Relaxed structures from a DFT study of interstitial F in CeO2 (Fm-3m)

They can include metastable forms and reference structures, such as a clean host or a free molecule. Learned potentials proposed many of the starting structures, and made any amorphous part.

A periodic cell (Ce20FO40, charge -1), relaxed in r2SCAN:
61
Lattice="-2.7188 5.4377 8.1565 8.1565 5.4377 2.7188 -8.1565 5.4377 -2.7188" pbc="T T T"
O -6.805 6.805 -1.371
Ce -0.007 0.015 0.012
Ce -2.718 2.717 -0.002
Ce -5.429 5.42 -0.018
Ce -0.007 5.42 0.012
Ce -2.72 8.155 -0.002
O 1.351 4.07 1.348
O -6.737 6.732 1.291
O -4.081 4.076 1.357
O -1.36 4.066 1.356
O -4.077 6.807 1.356
O -1.359 6.797 1.359
O 1.368 6.805 1.365
O -4.076 9.504 1.356
O -1.359 9.513 1.359
O 1.368 9.507 1.365
Ce -2.733 5.454 2.709
Ce 2.727 5.453 2.702
F -8.151 8.156 2.711
Ce -5.482 8.155 2.715
Ce 0.008 8.156 2.727
Ce -2.734 10.859 2.708
Ce -0.002 2.719 2.758
O -1.423 4.141 4.017
O 1.419 4.141 4.011
O -1.423 12.172 4.016
O -4.069 6.804 4.066
O -1.348 6.804 4.082
O 1.353 6.802 4.086
O 4.075 6.798 4.076
O 6.797 6.807 4.074
O -4.071 9.507 4.067
O -1.35 9.509 4.082
O 1.352 9.508 4.086
O -9.575 9.576 4.139
O -6.735 9.579 4.134
O -4.087 12.242 4.084
Ce 0 5.398 5.435
Ce -2.709 8.155 5.426
Ce 2.707 8.156 5.442
Ce -5.424 10.89 5.442
Ce 0 10.913 5.435
Ce -2.679 13.593 5.436
O -4.075 6.797 6.794
O -1.353 6.802 6.783
O 1.348 6.804 6.788
O -6.796 9.503 6.796
O -4.075 9.514 6.794
O -1.354 9.508 6.783
O 1.348 9.511 6.787
O 4.07 9.506 6.803
O -6.797 12.235 6.791
O -4.079 12.245 6.795
O -1.417 12.17 6.858
O 1.425 12.173 6.853
Ce -0.008 8.156 8.143
Ce 0 13.594 8.113
Ce 2.734 10.859 8.161
O 1.36 9.513 9.511
O 4.077 9.504 9.514
O 1.359 12.245 9.514

A periodic cell (Ce20FO40, charge +1), relaxed in r2SCAN:
61
Lattice="-2.7188 5.4377 8.1565 8.1565 5.4377 2.7188 -8.1565 5.4377 -2.7188" pbc="T T T"
F -6.768 6.55 -1.392
O -4.062 4.033 -1.333
Ce -2.658 2.693 0.01
Ce -5.388 5.325 0.048
Ce -2.779 8.13 -0.013
O -6.842 6.731 1.345
O -1.4 6.776 1.322
O -1.378 9.468 1.332
O 1.359 3.29 1.371
O -4.054 4.038 1.366
O -1.372 4.047 1.369
O 1.345 4.676 1.376
O -4.112 6.753 1.355
O 4.118 6.779 1.391
O 1.36 6.928 1.357
O -4.086 9.491 1.375
O 1.356 9.512 1.363
Ce -2.715 5.419 2.716
Ce -5.467 8.109 2.72
Ce 0.02 8.126 2.699
Ce -2.709 10.802 2.741
Ce 2.833 5.505 2.819
Ce -0.15 2.631 2.876
O -1.397 4.03 4.103
O 1.334 4.028 4.113
O -1.338 6.744 4.063
O 6.848 6.733 4.113
O -4.078 6.765 4.078
O 1.411 6.767 4.082
O 4.153 6.786 4.111
O -9.549 9.467 4.077
O -6.81 9.467 4.092
O -4.078 9.463 4.076
O -1.345 9.467 4.066
O 1.393 9.466 4.083
O -4.079 12.187 4.077
O -1.41 12.169 4.128
Ce 0.008 5.38 5.417
Ce -2.689 8.107 5.434
Ce 2.765 8.127 5.432
Ce -5.447 10.804 5.413
Ce -2.767 13.564 5.444
Ce -0.007 10.815 5.457
O 1.405 6.732 6.748
O -1.318 6.735 6.792
O -4.046 6.753 6.802
O -4.071 9.491 6.779
O -1.333 9.468 6.773
O 1.395 9.468 6.772
O 4.078 9.487 6.796
O -6.83 12.176 6.763
O -4.146 12.223 6.763
O -1.408 12.206 6.792
O 1.339 12.182 6.803
Ce 0.145 8.068 8.002
Ce -2.829 10.942 8.054
Ce -2.769 16.201 8.105
Ce 2.714 10.857 8.156
Ce -0.02 13.565 8.174
O 1.366 9.489 9.503
O 4.051 9.476 9.506

A periodic cell (Ce20FO40, charge +3), relaxed in r2SCAN:
61
Lattice="-2.7188 5.4377 8.1565 8.1565 5.4377 2.7188 -8.1565 5.4377 -2.7188" pbc="T T T"
F -6.767 6.484 -1.403
O -4.058 4.036 -1.348
Ce -2.642 2.696 0.006
Ce -5.379 5.326 0.041
Ce -2.797 8.134 -0.008
O -1.394 6.797 1.309
O -1.386 9.47 1.345
O 1.381 3.211 1.389
O -4.01 4.048 1.357
O -1.296 4.063 1.406
O 1.346 4.54 1.383
O -6.85 6.746 1.351
O -4.115 6.759 1.354
O 1.365 6.818 1.359
O 4.116 6.803 1.404
O 1.354 9.439 1.363
O -4.102 9.5 1.367
Ce -2.715 5.44 2.719
Ce -5.469 8.11 2.711
Ce 0.023 8.133 2.708
Ce -2.716 10.79 2.732
Ce 2.841 5.535 2.828
Ce -0.191 2.62 2.905
O -1.42 4.022 4.113
O 1.289 4.05 4.054
O -1.336 6.745 4.052
O 6.844 6.742 4.117
O -4.078 6.79 4.077
O 1.426 6.784 4.09
O 4.163 6.798 4.113
O -9.569 9.483 4.08
O -6.819 9.466 4.063
O -4.078 9.463 4.076
O -1.335 9.467 4.094
O 1.413 9.48 4.08
O -4.08 12.181 4.077
O -1.413 12.169 4.125
Ce -0.021 5.385 5.412
Ce -2.688 8.11 5.442
Ce 2.796 8.15 5.415
Ce -5.441 10.792 5.421
Ce 0.018 10.821 5.461
Ce -2.795 13.587 5.458
O 1.409 6.732 6.752
O -4.044 6.758 6.802
O -1.31 6.754 6.778
O -4.059 9.5 6.788
O -1.298 9.488 6.84
O 1.413 9.458 6.759
O 4.075 9.509 6.796
O -6.827 12.186 6.759
O -4.155 12.233 6.759
O -1.423 12.226 6.785
O 1.335 12.181 6.811
Ce 0.18 8.054 7.973
Ce -2.834 10.969 8.047
Ce -2.781 16.198 8.11
Ce 2.711 10.877 8.153
Ce -0.024 13.571 8.165
O 1.298 9.511 9.465
O 4.009 9.482 9.513

A periodic cell (Ce20FO40, atomic moments summing to 0.9 μB), relaxed in r2SCAN:
61
Lattice="-2.7188 5.4377 8.1565 8.1565 5.4377 2.7188 -8.1565 5.4377 -2.7188" pbc="T T T"
O -6.806 6.806 -1.369
Ce -0.009 0.018 0.015
Ce -2.719 2.718 -0.003
Ce -5.428 5.418 -0.02
Ce -0.009 5.419 0.015
Ce -2.719 8.155 -0.003
O 1.351 4.069 1.349
O -6.74 6.735 1.295
O -4.082 4.075 1.354
O -1.36 4.067 1.357
O -4.079 6.807 1.356
O -1.362 6.798 1.361
O 1.368 6.805 1.364
O -4.077 9.504 1.356
O -1.362 9.513 1.361
O 1.369 9.506 1.363
Ce 0.001 2.719 2.747
Ce -2.737 5.455 2.707
Ce 2.728 5.455 2.698
F -8.155 8.156 2.714
Ce -5.469 8.155 2.717
Ce 0.006 8.155 2.725
Ce -2.736 10.856 2.707
O -1.42 4.14 4.018
O 1.418 4.14 4.014
O -1.421 12.174 4.018
O -4.071 6.806 4.066
O -1.35 6.801 4.083
O 1.353 6.801 4.085
O 4.074 6.799 4.074
O 6.797 6.807 4.075
O -4.072 9.507 4.067
O -1.351 9.511 4.082
O 1.353 9.511 4.084
O -9.573 9.574 4.137
O -6.736 9.576 4.133
O -4.085 12.242 4.084
Ce 0 5.407 5.435
Ce -2.71 8.155 5.429
Ce 2.71 8.156 5.441
Ce -5.42 10.893 5.444
Ce 0 10.905 5.435
Ce -2.689 13.593 5.434
O -4.074 6.799 6.797
O -1.352 6.8 6.786
O 1.351 6.801 6.787
O -6.796 9.504 6.794
O -4.074 9.513 6.796
O -1.353 9.51 6.785
O 1.35 9.511 6.787
O 4.071 9.506 6.804
O -6.794 12.236 6.79
O -4.078 12.245 6.795
O -1.417 12.172 6.855
O 1.42 12.172 6.852
Ce -0.006 8.156 8.144
Ce -0.001 13.593 8.124
Ce 2.737 10.856 8.162
O 1.362 9.512 9.509
O 4.079 9.505 9.514
O 1.36 12.244 9.513

A periodic cell (Ce20FO40, charge +2, atomic moments summing to 0.9 μB), relaxed in r2SCAN:
61
Lattice="-2.7188 5.4377 8.1565 8.1565 5.4377 2.7188 -8.1565 5.4377 -2.7188" pbc="T T T"
F -6.791 6.53 -1.367
O -4.059 4.034 -1.344
Ce -2.642 2.7 0.007
Ce -5.382 5.325 0.042
Ce -2.795 8.138 -0.01
O -1.4 6.79 1.311
O -1.379 9.47 1.342
O 1.36 3.25 1.361
O -4.026 4.049 1.36
O -1.322 4.059 1.391
O 1.345 4.594 1.374
O -6.848 6.737 1.36
O -4.115 6.761 1.351
O 4.122 6.792 1.404
O 1.363 6.857 1.358
O -4.094 9.5 1.374
O 1.359 9.468 1.359
Ce -2.712 5.433 2.717
Ce -5.468 8.108 2.715
Ce 0.023 8.127 2.703
Ce -2.712 10.794 2.741
Ce 2.844 5.532 2.828
Ce -0.173 2.615 2.897
O -1.409 4.02 4.109
O 1.309 4.039 4.065
O -1.333 6.743 4.059
O 6.84 6.739 4.118
O -4.077 6.775 4.077
O 1.424 6.776 4.084
O 4.163 6.796 4.113
O -9.561 9.474 4.08
O -6.817 9.465 4.07
O -4.078 9.459 4.077
O -1.337 9.465 4.085
O 1.406 9.473 4.076
O -4.078 12.182 4.077
O -1.41 12.167 4.128
Ce -0.005 5.378 5.409
Ce -2.687 8.108 5.439
Ce 2.785 8.14 5.423
Ce -5.443 10.795 5.413
Ce 0.006 10.815 5.464
Ce -2.785 13.577 5.451
O 1.409 6.729 6.746
O -1.308 6.739 6.79
O -4.039 6.761 6.804
O -4.062 9.501 6.78
O -1.311 9.478 6.814
O 1.408 9.458 6.764
O 4.078 9.499 6.796
O -6.836 12.18 6.755
O -4.16 12.234 6.76
O -1.421 12.215 6.788
O 1.335 12.181 6.812
Ce 0.173 8.052 7.978
Ce -2.842 10.969 8.043
Ce -2.774 16.201 8.112
Ce 2.712 10.87 8.156
Ce -0.022 13.565 8.17
O 1.318 9.501 9.482
O 4.024 9.486 9.512

A periodic cell (Ce20FO40, charge +3), relaxed in r2SCAN:
61
Lattice="-2.7188 5.4377 8.1565 8.1565 5.4377 2.7188 -8.1565 5.4377 -2.7188" pbc="T T T"
O -6.793 6.82 -1.389
Ce -2.756 2.704 -0.057
Ce -0.024 0.043 -0.005
Ce -5.448 5.461 -0.028
Ce -2.679 8.124 -0.011
O -4.09 4.1 1.312
O -1.389 4.078 1.309
O 1.345 4.111 1.32
O -1.374 6.767 1.338
O -6.792 6.869 1.328
O 1.296 6.859 1.341
O -4.084 9.577 1.258
O 4.068 4.028 1.361
O -4.072 6.839 1.355
O 3.992 6.768 1.354
O -1.388 9.519 1.363
O 1.316 9.548 1.363
Ce -5.406 8.315 2.419
Ce -2.703 5.366 2.622
Ce -0.022 2.738 2.659
Ce 2.663 5.513 2.668
Ce -0.073 8.193 2.709
Ce -2.747 10.932 2.688
O -1.359 4.111 4.022
O 1.338 4.165 4.042
F -6.854 9.572 4.001
O -4.094 9.61 3.986
O -1.565 6.83 4.053
O 4.01 6.838 4.061
O 6.764 6.819 4.055
O -4.332 6.893 4.098
O 1.237 6.859 4.059
O -9.51 9.578 4.066
O -1.373 9.552 4.091
O 1.333 9.569 4.064
O -1.356 12.25 4.054
O -4.079 12.312 4.073
O -5.485 7.525 4.713
Ce -0.115 5.556 5.363
Ce 2.685 8.185 5.421
Ce -0.025 10.858 5.351
Ce -5.39 10.953 5.427
Ce -2.673 13.619 5.407
Ce -2.716 8.252 5.479
O -6.841 9.519 6.719
O -4.08 6.762 6.8
O 1.347 6.795 6.77
O -1.376 6.869 6.757
O -4.095 9.534 6.756
O -1.372 9.556 6.757
O 1.344 9.563 6.799
O 4.082 9.573 6.799
O -6.757 12.22 6.783
O -4.008 12.23 6.766
O -1.224 12.266 6.781
O 1.499 12.378 6.817
Ce -0.005 8.158 8.137
Ce -2.708 10.886 8.134
Ce -0.138 13.651 8.242
Ce 2.704 10.682 8.293
O 4.088 9.473 9.533

A periodic cell (Ce20FO40, charge +2, atomic moments summing to 0.9 μB), relaxed in r2SCAN:
61
Lattice="-2.7188 5.4377 8.1565 8.1565 5.4377 2.7188 -8.1565 5.4377 -2.7188" pbc="T T T"
O -6.773 6.74 -1.3
O -4.031 6.736 -1.288
F -4.011 3.985 -1.244
Ce -2.658 2.622 0.136
Ce -5.479 5.437 0.083
Ce -0.005 5.365 0.088
Ce -2.697 8.144 0.057
Ce 0.011 10.845 0.061
O -1.35 4.01 1.435
O 4.088 4.042 1.423
O -4.077 4.052 1.375
O 1.337 6.712 1.435
O -6.766 6.778 1.418
O -4.097 6.767 1.422
O -1.375 6.755 1.41
O 4.056 6.772 1.446
O -4.055 9.459 1.431
O -1.341 9.494 1.415
O 1.378 4.014 1.451
O 1.379 9.431 1.45
Ce -5.381 8.083 2.742
Ce 0.028 2.693 2.801
Ce -2.727 5.412 2.756
Ce 2.736 5.377 2.804
Ce -0.016 8.152 2.772
Ce -2.701 10.844 2.793
O -1.339 4.108 4.119
O -4.081 6.79 4.134
O -1.376 6.809 4.113
O 1.35 6.796 4.109
O -9.564 9.409 4.11
O -4.152 9.527 4.144
O -1.392 9.509 4.149
O 1.343 9.526 4.14
O 1.382 4.063 4.209
O 4.107 6.747 4.16
O 6.832 6.747 4.158
O -4.013 12.243 4.157
O -1.323 12.237 4.152
O -6.855 9.556 4.278
O -7.804 10.328 4.924
Ce -0.036 5.519 5.379
Ce -2.739 8.153 5.514
Ce 2.73 8.173 5.479
Ce -0.005 10.849 5.512
Ce -5.294 10.996 5.533
Ce -2.7 13.597 5.466
O -1.371 6.779 6.821
O 1.466 6.877 6.811
O 4.086 9.515 6.838
O -4.08 6.784 6.885
O -4.099 9.522 6.874
O -1.365 9.466 6.878
O 1.357 9.546 6.866
O -4.035 12.248 6.856
O -1.363 12.162 6.888
O 1.346 12.271 6.861
Ce 0.022 8.127 8.207
Ce 2.721 10.856 8.219
Ce -0.104 13.393 8.27
O 4.084 9.519 9.567

A periodic cell (Ce20FO40, charge +2, atomic moments summing to 0.9 μB), relaxed in r2SCAN:
61
Lattice="-2.7188 5.4377 8.1565 8.1565 5.4377 2.7188 -8.1565 5.4377 -2.7188" pbc="T T T"
O -6.771 6.772 -1.356
O -4.058 6.803 -1.352
O -4.069 4.074 -1.312
Ce -2.695 2.736 0.013
Ce -5.428 5.428 0.005
Ce -2.709 8.177 0.009
Ce 0 10.867 0.003
Ce 0.028 5.416 0.053
O -1.393 4.042 1.298
O 1.429 4.041 1.367
O -4.075 4.15 1.402
O -6.78 6.786 1.352
O -4.074 6.838 1.364
O -1.358 6.826 1.38
O 4.11 6.789 1.374
O -1.357 9.53 1.379
O 1.349 9.511 1.361
O -4.05 9.554 1.354
O 1.383 6.784 1.454
Ce 0.069 2.609 2.655
Ce 2.816 5.418 2.686
Ce -2.754 5.553 2.666
Ce -0.044 8.231 2.714
Ce -2.72 10.913 2.743
Ce -5.418 8.175 2.765
O -0.249 4.906 3.314
O -1.223 4.209 4.032
O -4.08 6.835 4.061
F 1.402 6.83 4.136
O 4.065 6.844 4.109
O 6.825 6.778 4.09
O -9.504 9.515 4.056
O -4.074 9.549 4.085
O 1.374 9.484 4.096
O -1.345 9.62 4.083
O -4.058 12.273 4.135
O -1.339 12.329 4.112
O 1.477 4.092 4.176
O -1.372 6.948 4.156
O -6.804 9.565 4.153
Ce -2.687 8.205 5.458
Ce 2.828 8.261 5.511
Ce -5.41 10.881 5.486
Ce 0.029 10.9 5.456
Ce -2.735 13.533 5.532
Ce 0.032 5.504 5.648
O -4.042 6.801 6.801
O 1.403 6.848 6.796
O -4.043 9.532 6.796
O -1.298 9.528 6.817
O 1.458 9.563 6.812
O 4.226 9.556 6.825
O -4.05 12.23 6.838
O 1.367 12.275 6.815
O -1.313 6.801 6.856
O -1.355 12.228 6.861
Ce 0.051 8.187 8.174
Ce 2.773 10.909 8.171
Ce 0.01 13.585 8.204
O 1.399 9.536 9.522
O 4.098 9.502 9.536

A periodic cell (Ce20FO40, charge +1), relaxed in r2SCAN:
61
Lattice="-2.7188 5.4377 8.1565 8.1565 5.4377 2.7188 -8.1565 5.4377 -2.7188" pbc="T T T"
O -6.779 6.841 -1.382
O -2.193 5.025 -0.531
Ce -2.752 2.727 0.042
Ce -5.433 5.473 -0.032
Ce -2.756 8.262 0.041
Ce 0.097 5.48 0.1
O -4.075 4.117 1.347
O -4.058 6.854 1.331
O -1.325 6.866 1.334
O 1.301 9.57 1.349
O 1.414 4.136 1.359
O 4.103 4.125 1.385
O -6.774 6.823 1.358
O 1.383 6.84 1.378
O 4.101 6.82 1.387
O -4.074 9.567 1.382
O -1.394 9.565 1.362
O -1.255 4.053 1.479
Ce 0.037 2.743 2.722
Ce -2.696 5.484 2.673
Ce 2.739 5.488 2.739
Ce -5.43 8.188 2.715
Ce 0.013 8.226 2.708
Ce -2.716 10.928 2.746
O -1.353 6.856 4.047
O -6.792 9.575 4.031
O 1.381 4.117 4.067
O -1.335 4.156 4.087
O -4.046 6.833 4.055
O 4.083 6.847 4.105
O 6.785 6.815 4.073
O 1.371 6.852 4.076
O -4.077 9.546 4.104
O -9.506 9.57 4.054
O -1.348 9.566 4.085
O 1.371 9.567 4.075
O -4.091 12.283 4.1
O -1.347 12.301 4.086
Ce -5.534 10.922 5.344
Ce 0.015 5.492 5.407
Ce -2.658 8.148 5.378
Ce 2.723 8.219 5.435
Ce 0.01 10.921 5.449
Ce -2.644 13.73 5.366
O -6.937 9.5 6.697
F -3.998 12.437 6.726
O -1.353 6.842 6.757
O 1.35 6.848 6.775
O -4.062 6.901 6.778
O -1.368 9.548 6.805
O -4.088 9.628 6.81
O 1.372 9.568 6.806
O 4.114 9.574 6.772
O -6.778 12.302 6.76
O -1.371 12.271 6.811
O 1.373 12.282 6.799
Ce -2.726 5.494 8.144
Ce 0.012 8.208 8.15
Ce -0.014 13.632 8.139
Ce 2.736 10.934 8.163
O 4.088 9.599 9.507

A periodic cell (Ce39FO78, charge -1), relaxed in r2SCAN:
118
Lattice="-8.1565 5.4377 8.1565 -8.1565 -8.1565 5.4377 8.1565 5.4377 8.1565" pbc="T T T"
O -1.355 -1.365 1.354
Ce -2.713 -0.01 2.712
O -4.014 1.294 4.014
O -4.08 -4.078 4.078
O -4.086 -1.369 4.083
O -1.357 -1.361 4.075
O -1.35 1.366 4.087
O 1.362 1.359 4.079
Ce -8.163 -8.147 5.444
Ce -5.438 -5.444 5.436
Ce -2.725 -2.717 5.434
Ce -5.438 0.04 5.439
Ce -0.002 0.007 5.435
F -5.435 2.719 5.437
Ce -2.759 2.719 5.438
Ce 2.719 2.719 5.437
O -6.798 -6.798 6.801
O -6.797 -4.081 6.796
O -4.079 -4.081 6.796
O -6.79 -1.37 6.789
O -4.086 -1.37 6.788
O -1.364 -1.354 6.791
O -1.349 1.368 6.79
O 1.362 1.361 6.798
O -1.349 4.072 6.789
O 1.362 4.079 6.795
O 4.076 4.079 6.796
O -6.861 1.295 6.862
O -4.014 1.295 6.863
O -6.861 4.143 6.861
O -4.013 4.144 6.86
Ce -5.438 -2.716 8.148
Ce -5.438 2.72 8.116
Ce -0.002 2.717 8.149
Ce -8.159 -5.435 8.163
Ce -8.163 -0.007 8.166
Ce -2.713 -0.007 8.166
O -9.506 -4.087 9.522
O -6.796 -4.08 9.516
O -4.081 -4.08 9.515
O -9.521 -1.365 9.522
O -6.798 -1.364 9.515
O -4.078 -1.364 9.515
O -1.355 -1.365 9.521
O -9.519 1.357 9.517
O -6.791 1.365 9.527
O -4.085 1.364 9.525
O -1.357 1.357 9.518
O 1.36 1.363 9.516
O -6.789 4.069 9.526
O -4.087 4.07 9.526
O -1.364 4.073 9.51
O 1.359 4.08 9.512
O 4.079 4.079 9.511
Ce -8.159 -2.726 10.878
Ce -2.717 -2.726 10.877
Ce -10.882 -0.002 10.878
Ce -5.438 0.001 10.869
Ce 0.006 -0.001 10.878
Ce -8.151 2.716 10.874
Ce -2.725 2.716 10.873
Ce 2.719 2.725 10.876
Ce -5.438 5.429 10.873
Ce -0.006 5.428 10.868
O -9.513 -1.358 12.237
O -6.798 -1.358 12.232
O -4.079 -1.359 12.231
O -1.362 -1.358 12.237
O -12.243 -1.349 12.23
O -9.517 1.359 12.235
O -6.795 1.359 12.234
O -4.08 1.359 12.235
O -1.359 1.359 12.234
O 1.361 1.359 12.235
O -6.797 4.077 12.238
O -4.078 4.077 12.237
O -1.362 4.077 12.232
O 1.367 4.068 12.239
O 1.295 6.732 12.172
O -4.081 6.796 12.236
O -1.37 6.803 12.242
Ce -10.869 -2.709 13.601
Ce -5.438 -2.71 13.596
Ce -8.15 0.003 13.595
Ce -2.725 0.003 13.596
Ce -5.438 2.718 13.6
Ce 0.006 2.72 13.591
Ce -2.717 5.445 13.591
Ce 0.04 8.156 13.594
O -6.789 -1.351 14.943
O -4.087 -1.351 14.943
O -6.79 1.354 14.944
O -4.085 1.354 14.943
O -1.355 4.084 14.947
O -1.37 6.806 14.947
O -1.369 9.509 14.944
O -12.235 -1.361 14.957
O -9.512 -1.353 14.959
O -1.364 -1.354 14.958
O -9.519 1.362 14.951
O -1.357 1.362 14.952
O -6.798 4.082 14.954
O -4.078 4.082 14.954
O -4.08 6.799 14.953
Ce -10.874 0.002 16.32
Ce -8.163 2.726 16.303
Ce -2.713 2.726 16.303
Ce -5.438 5.435 16.322
Ce -2.717 8.154 16.306
Ce -5.438 -0.001 16.353
O -6.862 1.424 17.607
O -4.015 1.425 17.607
O -9.527 1.35 17.679
O -6.79 4.089 17.681
O -4.086 4.089 17.68
O -4.079 6.8 17.673
Ce -5.438 2.679 19.03
O -6.79 4.088 20.385

A periodic cell (Ce39FO78, charge +1), relaxed in r2SCAN:
118
Lattice="-8.1565 5.4377 8.1565 -8.1565 -8.1565 5.4377 8.1565 5.4377 8.1565" pbc="T T T"
O -1.371 -1.349 1.365
Ce -2.655 0.076 2.645
F -4.006 -1.228 4.004
O -1.355 1.365 4.044
O -4.106 -4.009 4.103
O -1.383 -1.366 4.098
O -4.08 1.356 4.07
O 1.359 1.355 4.074
O -4.934 -3.174 4.927
Ce 0.007 0 5.428
Ce -2.732 2.721 5.423
Ce 2.717 2.711 5.443
Ce -5.484 -5.481 5.483
Ce -2.63 -2.726 5.547
Ce -5.484 0.046 5.474
O -6.803 -6.804 6.804
O -6.797 -4.095 6.796
O -6.78 -1.357 6.773
O -1.336 -1.367 6.816
O -4.046 -1.331 6.777
O 1.345 1.349 6.777
O -6.808 1.35 6.802
O -4.112 1.378 6.789
O -1.382 1.353 6.767
O -6.802 4.064 6.798
O -4.083 4.102 6.794
O -1.37 4.07 6.781
O 1.353 4.072 6.782
O 4.074 4.07 6.833
O -3.98 -4.149 6.942
Ce -8.156 -0.008 8.147
Ce -0.035 2.714 8.121
Ce -8.148 -5.424 8.157
Ce -5.415 -2.732 8.152
Ce -2.731 0.007 8.157
Ce -5.448 2.727 8.169
O -9.513 -4.079 9.504
O -6.788 -4.08 9.503
O -9.511 -1.361 9.505
O -6.794 -1.371 9.497
O -4.084 -1.368 9.496
O -1.367 -1.372 9.509
O -9.528 1.345 9.524
O -6.816 1.355 9.517
O -4.095 1.353 9.508
O -1.382 1.36 9.492
O 1.34 1.365 9.461
O -6.811 4.069 9.52
O -4.092 4.069 9.514
O -1.379 4.082 9.502
O 1.325 4.068 9.486
O 4.046 4.07 9.544
O -4.083 -4.083 9.576
Ce -10.829 -0.06 10.824
Ce 2.602 2.71 10.782
Ce -8.144 -2.736 10.865
Ce -2.727 -2.73 10.881
Ce -5.449 -0.006 10.864
Ce -0.037 -0.023 10.857
Ce -8.171 2.71 10.887
Ce -2.734 2.718 10.865
Ce -5.442 5.423 10.884
Ce -0.013 5.438 10.868
O 1.209 1.284 12.133
O -9.51 -1.375 12.208
O -6.799 -1.368 12.23
O -4.089 -1.364 12.218
O -1.368 -1.374 12.228
O -12.227 -1.303 12.226
O -9.554 1.337 12.25
O -6.827 1.352 12.233
O -4.116 1.354 12.224
O -1.424 1.36 12.222
O -6.812 4.07 12.235
O -4.081 4.07 12.235
O -1.352 4.068 12.226
O 1.37 4.1 12.193
O -4.08 6.781 12.25
O -1.354 6.78 12.244
O 1.358 6.801 12.255
Ce -10.883 -2.717 13.592
Ce -5.437 -2.72 13.582
Ce -8.149 -0.013 13.591
Ce -2.728 0.013 13.565
Ce -5.443 2.71 13.592
Ce -0.001 2.704 13.564
Ce -2.718 5.425 13.6
Ce -0.012 8.16 13.602
O -9.517 -1.362 14.943
O -4.057 -1.358 14.936
O -1.344 -1.345 14.927
O -4.071 1.355 14.945
O -1.35 1.363 14.934
O -4.072 4.069 14.949
O -1.345 4.067 14.94
O -12.258 -1.39 14.95
O -6.788 -1.37 14.957
O -6.777 1.346 14.957
O -9.467 1.366 14.966
O -6.787 4.071 14.953
O -4.083 6.789 14.971
O -1.369 6.789 14.965
O -1.367 9.5 14.964
Ce -10.868 -0.022 16.347
Ce -5.434 -0.003 16.314
Ce -8.127 2.708 16.333
Ce -2.714 2.701 16.29
Ce -5.436 5.425 16.3
Ce -2.737 8.148 16.324
Ce 0.004 10.859 16.296
O -9.507 1.352 17.689
O -6.788 1.358 17.678
O -4.076 1.353 17.666
O -6.782 4.072 17.676
O -4.053 4.062 17.663
O -4.099 6.774 17.704
Ce -5.433 2.719 19.035
O -6.79 4.043 20.412

A periodic cell (Ce39FO78, charge +3), relaxed in r2SCAN:
118
Lattice="-8.1565 5.4377 8.1565 -8.1565 -8.1565 5.4377 8.1565 5.4377 8.1565" pbc="T T T"
Ce -0.023 -0.018 0.049
O -1.367 -1.362 1.375
Ce -2.72 0.013 2.73
O -4.077 -4.073 4.055
O -4.073 -1.358 4.09
O -1.36 -1.35 4.097
O -4.087 1.375 4.095
O -1.367 1.356 4.095
O 1.351 1.364 4.081
Ce -5.45 -5.464 5.432
Ce -0.019 -0.001 5.421
Ce -2.724 2.697 5.438
Ce 2.706 2.772 5.378
Ce -2.727 -2.71 5.457
Ce -5.441 0.004 5.465
O -6.803 -6.806 6.811
O -6.797 -4.09 6.758
O -4.087 -4.087 6.778
O -6.795 -1.373 6.798
O -4.072 -1.367 6.809
O -1.359 -1.372 6.818
O -6.808 1.324 6.819
O -4.072 1.327 6.824
O -1.36 1.373 6.812
O 1.359 1.411 6.786
O -1.392 4.102 6.777
O 1.313 4.105 6.775
O 4.054 4.087 6.795
O -6.816 4.003 6.862
O -4.097 4.012 6.857
Ce -5.439 -2.717 8.14
Ce -0.076 2.801 8.103
Ce -8.149 -5.45 8.15
Ce -8.171 -0.007 8.159
Ce -2.708 -0.005 8.173
Ce -5.444 2.658 8.222
Ce 2.706 5.438 8.156
Ce -2.732 5.456 8.183
O -9.513 -4.087 9.492
O -6.801 -4.066 9.488
O -4.088 -4.073 9.503
O -9.676 -1.362 9.511
O -6.846 -1.363 9.515
O -4.048 -1.365 9.524
O -1.234 -1.375 9.546
O -6.797 1.34 9.543
O -4.068 1.34 9.541
O -9.506 1.358 9.549
F 1.321 1.369 9.464
O 1.355 4.025 9.505
O -1.365 4.088 9.492
O 4.076 4.106 9.536
O -1.34 1.364 9.552
O -6.803 4.062 9.556
O -4.082 4.066 9.554
Ce -8.18 -2.705 10.862
Ce -2.733 -2.736 10.879
Ce -5.444 -0.017 10.896
Ce -10.814 0.073 10.942
Ce -8.149 2.724 10.898
Ce -2.735 2.722 10.885
Ce 2.773 2.774 10.901
Ce -5.44 5.434 10.887
Ce 0.012 5.436 10.871
Ce -0.137 0.009 11.013
O -6.808 -1.357 12.238
O -4.101 -1.37 12.246
O -9.504 -1.325 12.23
O 1.34 1.343 12.168
O -1.336 4.07 12.216
O 1.388 4.076 12.23
O -4.077 6.799 12.204
O -1.356 6.78 12.237
O 1.354 6.81 12.249
O -12.217 -1.41 12.264
O -1.416 -1.354 12.263
O -9.518 1.371 12.26
O -6.798 1.357 12.26
O -4.098 1.355 12.258
O -1.39 1.351 12.272
O -6.798 4.075 12.265
O -4.069 4.07 12.26
Ce -8.149 -0.016 13.603
Ce -2.767 -0.019 13.622
Ce -5.442 2.709 13.588
Ce 0.022 2.72 13.593
Ce -2.681 5.428 13.554
Ce -0.027 8.126 13.606
O -12.249 -1.362 14.948
O -1.339 4.045 14.94
O -4.066 6.831 14.862
O -9.52 -1.359 14.958
O -6.801 -1.375 14.964
O -1.373 -1.364 14.972
O -4.098 -1.345 14.974
O -9.511 1.365 14.965
O -6.809 1.357 14.982
O -4.084 1.365 14.982
O -1.372 1.353 14.963
O -6.788 4.104 14.973
O -4.049 4.104 14.978
O -1.365 6.779 14.967
O -1.374 9.513 14.95
Ce -5.385 5.559 16.038
Ce -10.893 -0.014 16.304
Ce -5.449 -0.008 16.337
Ce -8.207 2.646 16.266
Ce -2.664 2.642 16.257
Ce -2.714 8.178 16.321
O -4.075 6.855 17.596
O -9.533 1.344 17.657
O -6.819 1.392 17.722
O -4.076 1.388 17.721
O -4.314 4.147 17.732
O -6.643 4.192 17.733
O -5.47 4.786 18.343
Ce -5.457 2.509 19.215
O -6.872 4.013 20.435
